Computed properties of Zn8SeS6O (F-43m)

This crystal was modelled from ZnSe (F-43m) by replacing 75% of the Se by S in an ordered pattern, then replacing 50% of the Se by O in an ordered pattern.

How was it computed?
Structure relaxed by PBEsol in the program GPAW. Also run on that structure: the hybrid HSE06@PBE (GPAW) and PBE+D4+U (VASP; U = 7.5 eV on Zn d).

Computing times, on virtual CPUs of a shared server
Method | k-points | One run
PBEsol (GPAW) | 4×4×4 | 3.8 min on 8 CPUs
PBE+D4+U (VASP) | 4×4×4 | not given
HSE06@PBE (GPAW) | 3×3×3 | 6.4 min on 8 CPUs
One run is the wall time to compute the 16-atom cell from scratch, at fixed geometry with those k-points, plus any analysis of its bands, orbitals and charges, which differs between methods.

The formation energy's elemental references include the S8 molecule.

Where are the atoms?
The crystal is cubic (F-43m). Its primitive cell in POSCAR format:
Zn8SeS6O
1.0
-5.2962 0 -5.2962
5.2962 0 -5.2962
-5.2962 -5.2962 0
Zn S O Se
8 6 1 1
Direct
0.5044 0.5044 0.9911
0.9885 0.9885 0.0231
0.5044 0.9867 0.9911
0.9885 0.5346 0.0231
0.9867 0.5044 0.5089
0.5346 0.9885 0.4769
0.5044 0.5044 0.5089
0.9885 0.9885 0.4769
0.8774 0.8774 0.75
0.3726 0.3726 0.75
0.3726 0.8774 0.75
0.8774 0.3726 0.75
0.8774 0.3726 0.2453
0.3726 0.8774 0.2547
0.875 0.875 0.25
0.375 0.375 0.25

What does the calculation predict?
Property | Method and value
Band gap (eV) | PBEsol gives 0.56, HSE06@PBE gives 1.70, PBE+D4+U gives 1.08
Formation energy (eV/atom) | PBEsol gives −0.827
Volume per atom (Å³) | PBEsol gives 18.57
Harmonic-mean electron mass (m_e) | PBE+D4+U gives 0.215

In PBEsol the gap is direct in this ordered cell; the valence edge is mainly S p and Se p.

What is known of its stability?
At 0 K, the machine-learned potential MACE-MPA-0 finds no imaginary vibration at the zone centre. Its PBEsol energy of mixing from Zn4SeS3 and Zn4S3O in the P-43m structure is +22 meV/atom.